Relaxed structures: SmCuSi

In SmCuSi, one Si atom in 8 was replaced by Ge or As. All runs used one cell of 24 atoms, in which the atoms and the lattice relaxed.

As substituting for Si in SmCuSi (P63/mmc), 1 in 8, spin-polarized, relaxed in PBEsol:
{"group": "P-6m2", "cell": {"a": 8.203, "c": 8.08}, "sites": [["As", "1b", 0, 0, 0.5], ["Cu", "1a", 0, 0, 0], ["Cu", "1f", "2/3", "1/3", 0.5], ["Cu", "3j", 0.5001, 0.0002, 0], ["Cu", "3k", 0.1701, 0.3402, 0.5], ["Si", "1e", "2/3", "1/3", 0], ["Si", "3j", 0.1662, 0.3324, 0], ["Si", "3k", 0.5006, 0.0012, 0.5], ["Sm", "2h", "1/3", "2/3", 0.2491], ["Sm", "6n", 0.3339, 0.1669, 0.2501]]}
